Relaxed structures: LuNiSb

One point defect at a time was put into LuNiSb: Ni vacancy; Sb vacancy; Ni-on-Lu antisite. The perfect cell has 24 atoms. Its lattice was held, and the atoms relaxed.

A neutral Ni vacancy in LuNiSb (F-43m), 24-atom cell, relaxed in PBEsol (VASP):
{"group": "F-43m", "cell": {"a": 12.368}, "sites": [["Lu", "16e", 0.1261, 0.1261, 0.6261], ["Lu", "16e", 0.1314, 0.1314, 0.1314], ["Ni", "4d", 0.25, 0.25, 0.75], ["Ni", "24f", 0, 0, 0.2475], ["Sb", "16e", 0.1221, 0.1221, 0.3779], ["Sb", "16e", 0.1232, 0.1232, 0.8768]]}

A neutral Ni vacancy in LuNiSb (F-43m), 24-atom cell, relaxed in AM05 (SIESTA):
{"group": "F-43m", "cell": {"a": 12.353}, "sites": [["Lu", "16e", 0.1259, 0.1259, 0.6259], ["Lu", "16e", 0.131, 0.131, 0.131], ["Ni", "4d", 0.25, 0.25, 0.75], ["Ni", "24f", 0, 0, 0.2476], ["Sb", "16e", 0.1226, 0.1226, 0.3774], ["Sb", "16e", 0.1234, 0.1234, 0.8766]]}

A neutral Sb vacancy in LuNiSb (F-43m), 24-atom cell, relaxed in PBEsol (VASP):
{"group": "F-43m", "cell": {"a": 12.368}, "sites": [["Lu", "4c", 0.25, 0.25, 0.25], ["Lu", "4d", 0.25, 0.25, 0.75], ["Lu", "24f", 0, 0, 0.2453], ["Ni", "16e", 0.1247, 0.1247, 0.3753], ["Ni", "16e", 0.131, 0.131, 0.869], ["Sb", "4b", 0, 0, 0.5], ["Sb", "24g", 0.002, 0.25, 0.25]]}

A neutral Sb vacancy in LuNiSb (F-43m), 24-atom cell, relaxed in AM05 (SIESTA):
{"group": "F-43m", "cell": {"a": 12.353}, "sites": [["Lu", "4c", 0.25, 0.25, 0.25], ["Lu", "4d", 0.25, 0.25, 0.75], ["Lu", "24f", 0, 0, 0.2451], ["Ni", "16e", 0.1247, 0.1247, 0.3753], ["Ni", "16e", 0.1308, 0.1308, 0.8692], ["Sb", "4b", 0, 0, 0.5], ["Sb", "24g", 0.0019, 0.25, 0.25]]}
